Relaxed structures: La3W2N6

One point defect at a time was put into La3W2N6: La vacancy (9-fold site); La interstitial; B interstitial. The perfect cell has 33 atoms. Its lattice was held, and the atoms relaxed.

La3W2N6 (I4/mmm), relaxed in PBEsol:
{"group": "I4/mmm", "cell": {"a": 3.978, "c": 19.799}, "sites": [["La", "2a", 0, 0, 0], ["La", "4e", 0, 0, 0.1817], ["N", "4e", 0, 0, 0.3044], ["N", "8g", 0, 0.5, 0.0872], ["W", "4e", 0, 0, 0.4023]]}

A neutral La vacancy (9-fold site) in La3W2N6 (I4/mmm), 33-atom cell, relaxed in r2SCAN:
{"group": "Fmm2", "cell": {"a": 5.654, "b": 16.961, "c": 20.058}, "sites": [["La", "4a", 0, 0, 0.1825], ["La", "4a", 0, 0, 0.9919], ["La", "8c", 0, 0.1649, 0.319], ["La", "8c", 0, 0.1665, 0.6822], ["La", "8c", 0, 0.1689, 0.4992], ["N", "4a", 0, 0, 0.3064], ["N", "4a", 0, 0, 0.6905], ["N", "8b", 0.25, 0.25, 0.0918], ["N", "8b", 0.25, 0.25, 0.4142], ["N", "8c", 0, 0.1627, 0.1963], ["N", "8c", 0, 0.1771, 0.8057], ["N", "16e", 0.2451, 0.0855, 0.4154], ["N", "16e", 0.2495, 0.0833, 0.0852], ["W", "4a", 0, 0, 0.3958], ["W", "4a", 0, 0, 0.6002], ["W", "8c", 0, 0.1641, 0.8979], ["W", "8c", 0, 0.1654, 0.0997]]}

A neutral La vacancy (9-fold site) in La3W2N6 (I4/mmm), 33-atom cell, relaxed in PBEsol:
{"group": "Fmm2", "cell": {"a": 5.626, "b": 16.878, "c": 19.799}, "sites": [["La", "4a", 0, 0, 0.008], ["La", "4a", 0, 0, 0.818], ["La", "8c", 0, 0.1649, 0.6806], ["La", "8c", 0, 0.1664, 0.318], ["La", "8c", 0, 0.1685, 0.5005], ["N", "4a", 0, 0, 0.3088], ["N", "4a", 0, 0, 0.6943], ["N", "8b", 0.25, 0.25, 0.0848], ["N", "8b", 0.25, 0.25, 0.4092], ["N", "8c", 0, 0.1624, 0.8035], ["N", "8c", 0, 0.1782, 0.1948], ["N", "16e", 0.245, 0.0855, 0.5841], ["N", "16e", 0.2495, 0.0833, 0.9156], ["W", "4a", 0, 0, 0.4005], ["W", "4a", 0, 0, 0.6033], ["W", "8c", 0, 0.1646, 0.1012], ["W", "8c", 0, 0.1655, 0.9007]]}

A neutral La interstitial in La3W2N6 (I4/mmm), 33-atom cell, relaxed in r2SCAN:
{"group": "F222", "cell": {"a": 5.654, "b": 16.961, "c": 20.058}, "sites": [["La", "4b", 0, 0, 0.5], ["La", "4c", 0.25, 0.25, 0.25], ["La", "8h", 0.25, 0.25, 0.07], ["La", "8i", 0.25, 0.0764, 0.75], ["La", "16k", 0.216, 0.1144, 0.924], ["N", "8g", 0, 0, 0.1598], ["N", "8g", 0, 0, 0.3528], ["N", "8h", 0.25, 0.25, 0.5503], ["N", "16k", 0.0025, 0.1643, 0.668], ["N", "16k", 0.0066, 0.1672, 0.1682], ["N", "16k", 0.2443, 0.0964, 0.0522], ["W", "8h", 0.25, 0.25, 0.684], ["W", "16k", 0.2436, 0.0828, 0.3504]]}

A neutral La interstitial in La3W2N6 (I4/mmm), 33-atom cell, relaxed in PBEsol:
{"group": "F222", "cell": {"a": 5.626, "b": 16.878, "c": 19.799}, "sites": [["La", "4b", 0, 0, 0.5], ["La", "4c", 0.25, 0.25, 0.25], ["La", "8h", 0.25, 0.25, 0.0695], ["La", "8i", 0.25, 0.0773, 0.75], ["La", "16k", 0.2154, 0.1124, 0.9242], ["N", "8g", 0, 0, 0.1602], ["N", "8g", 0, 0, 0.3531], ["N", "8h", 0.25, 0.25, 0.5529], ["N", "16k", 0.0023, 0.1645, 0.6677], ["N", "16k", 0.0072, 0.1671, 0.1683], ["N", "16k", 0.2428, 0.0972, 0.051], ["W", "8h", 0.25, 0.25, 0.6808], ["W", "16k", 0.2441, 0.0831, 0.3502]]}

A neutral B interstitial in La3W2N6 (I4/mmm), 33-atom cell, relaxed in r2SCAN:
34
Lattice="3.9976 3.9976 0 7.9953 -3.9976 0 -1.9988 -1.9988 -10.029" pbc="T T T"
La -1.923 -2.017 -9.966
La 2.07 -2.004 -10.001
La 6.086 -2.036 -9.99
N 4.102 -2.059 -8.374
N 6.068 -4.015 -8.278
N 8.072 -1.981 -8.328
N 2.045 -0.019 -8.236
N 6.078 -0.023 -8.242
N 0.07 -2.009 -8.149
W 4.075 -0.042 -8.052
W 4.125 -4.04 -7.974
W 0.078 0.044 -7.974
La 2.13 -2.047 -6.524
La 6.055 -1.979 -6.313
N 3.978 -0.247 -6.193
La 2.249 1.968 -6.193
N 7.911 -3.744 -6.139
N 8.108 -0.034 -6.104
N 4.704 2.004 -4.687
N 6.002 -1.951 -3.866
B 1.785 -2.014 -3.825
N 9.777 -2.021 -3.829
La 4.013 -0.047 -3.55
La 8.004 -3.947 -3.549
La 8.086 -0.054 -3.537
W 6.027 -1.99 -1.923
W 2.059 1.955 -1.863
N 4.059 -2.03 -1.657
N 2.048 0.014 -1.671
N 6.036 -0.045 -1.683
N 10.035 -0.003 -1.746
N 4.001 1.987 -1.698
W 6.047 1.979 -1.745
N 7.993 -2.011 -1.604

A neutral B interstitial in La3W2N6 (I4/mmm), 33-atom cell, relaxed in PBEsol:
34
Lattice="3.9782 3.9782 0 7.9565 -3.9782 0 -1.9891 -1.9891 -9.8996" pbc="T T T"
La 2.055 -2.001 -9.873
La 6.053 -2.014 -9.856
La 2.063 1.969 -9.832
N 4.084 -2.046 -8.277
N 6.051 -3.995 -8.19
N 8.037 -1.976 -8.229
N 0.075 -1.998 -8.052
N 2.042 -0.022 -8.145
N 6.058 -0.024 -8.142
W 4.057 -0.042 -7.965
W 4.104 -4.017 -7.888
W 0.079 0.041 -7.873
La 2.132 -2.039 -6.448
La 6.027 -1.965 -6.237
N 3.963 -0.255 -6.095
La 2.253 1.957 -6.125
N 7.883 -3.721 -6.036
N 8.08 -0.026 -6.009
N 4.632 1.989 -4.645
B 1.748 -2.005 -3.795
N 9.739 -2.018 -3.778
N 5.985 -1.938 -3.817
La 7.961 -3.922 -3.5
La 3.992 -0.065 -3.508
La 8.037 -0.042 -3.494
W 5.999 -1.981 -1.877
W 2.034 1.953 -1.845
N 6.007 -0.037 -1.652
N 9.991 -0.006 -1.706
N 3.984 1.974 -1.659
W 6.007 1.969 -1.71
N 4.034 -2.021 -1.641
N 7.967 -1.996 -1.558
N 2.033 0.007 -1.641
